Relaxed structures: MnAl

In MnAl, one Mn atom in 16 was replaced by V or Ni. All runs used one cell of 32 atoms, in which the atoms and the lattice relaxed.

V substituting for Mn in MnAl (Pm-3m), 1 in 16, spin-polarized, relaxed in r2SCAN:
{"group": "Fm-3m", "cell": {"a": 12.152}, "sites": [["Al", "32f", 0.1248, 0.1248, 0.3752], ["Al", "32f", 0.125, 0.125, 0.125], ["Mn", "4b", 0, 0, 0.5], ["Mn", "8c", 0.25, 0.25, 0.25], ["Mn", "24d", 0, 0.25, 0.25], ["Mn", "24e", 0, 0, 0.2499], ["V", "4a", 0, 0, 0]]}

V substituting for Mn in MnAl (Pm-3m), 1 in 16, spin-polarized, relaxed in PBEsol:
{"group": "Fm-3m", "cell": {"a": 11.708}, "sites": [["Al", "32f", 0.1261, 0.1261, 0.3739], ["Al", "32f", 0.1267, 0.1267, 0.1267], ["Mn", "4b", 0, 0, 0.5], ["Mn", "8c", 0.25, 0.25, 0.25], ["Mn", "24d", 0, 0.25, 0.25], ["Mn", "24e", 0, 0, 0.2529], ["V", "4a", 0, 0, 0]]}

V substituting for Mn in MnAl (Pm-3m), 1 in 16, spin-polarized, relaxed in HSE06:
{"group": "Fm-3m", "cell": {"a": 12.401}, "sites": [["Al", "32f", 0.124, 0.124, 0.124], ["Al", "32f", 0.1251, 0.1251, 0.3749], ["Mn", "4b", 0, 0, 0.5], ["Mn", "8c", 0.25, 0.25, 0.25], ["Mn", "24d", 0, 0.25, 0.25], ["Mn", "24e", 0, 0, 0.2496], ["V", "4a", 0, 0, 0]]}

V substituting for Mn in MnAl (Pm-3m), 1 in 16, spin-polarized, relaxed in HSE12s:
{"group": "Fm-3m", "cell": {"a": 12.629}, "sites": [["Al", "32f", 0.1233, 0.1233, 0.1233], ["Al", "32f", 0.1256, 0.1256, 0.3744], ["Mn", "4b", 0, 0, 0.5], ["Mn", "8c", 0.25, 0.25, 0.25], ["Mn", "24d", 0, 0.25, 0.25], ["Mn", "24e", 0, 0, 0.2512], ["V", "4a", 0, 0, 0]]}

Ni substituting for Mn in MnAl (Pm-3m), 1 in 16, spin-polarized, relaxed in r2SCAN:
{"group": "Fm-3m", "cell": {"a": 12.08}, "sites": [["Al", "32f", 0.1216, 0.1216, 0.1216], ["Al", "32f", 0.125, 0.125, 0.375], ["Mn", "4b", 0, 0, 0.5], ["Mn", "8c", 0.25, 0.25, 0.25], ["Mn", "24d", 0, 0.25, 0.25], ["Mn", "24e", 0, 0, 0.252], ["Ni", "4a", 0, 0, 0]]}

Ni substituting for Mn in MnAl (Pm-3m), 1 in 16, spin-polarized, relaxed in PBEsol:
{"group": "Fm-3m", "cell": {"a": 11.637}, "sites": [["Al", "32f", 0.1233, 0.1233, 0.1233], ["Al", "32f", 0.1245, 0.1245, 0.3755], ["Mn", "4b", 0, 0, 0.5], ["Mn", "8c", 0.25, 0.25, 0.25], ["Mn", "24d", 0, 0.25, 0.25], ["Mn", "24e", 0, 0, 0.2518], ["Ni", "4a", 0, 0, 0]]}

Ni substituting for Mn in MnAl (Pm-3m), 1 in 16, spin-polarized, relaxed in HSE06:
{"group": "Fm-3m", "cell": {"a": 12.339}, "sites": [["Al", "32f", 0.1205, 0.1205, 0.1205], ["Al", "32f", 0.1258, 0.1258, 0.3742], ["Mn", "4b", 0, 0, 0.5], ["Mn", "8c", 0.25, 0.25, 0.25], ["Mn", "24d", 0, 0.25, 0.25], ["Mn", "24e", 0, 0, 0.2507], ["Ni", "4a", 0, 0, 0]]}

Ni substituting for Mn in MnAl (Pm-3m), 1 in 16, spin-polarized, relaxed in HSE12s:
{"group": "Fm-3m", "cell": {"a": 12.533}, "sites": [["Al", "32f", 0.1187, 0.1187, 0.1187], ["Al", "32f", 0.1255, 0.1255, 0.3745], ["Mn", "4b", 0, 0, 0.5], ["Mn", "8c", 0.25, 0.25, 0.25], ["Mn", "24d", 0, 0.25, 0.25], ["Mn", "24e", 0, 0, 0.2524], ["Ni", "4a", 0, 0, 0]]}
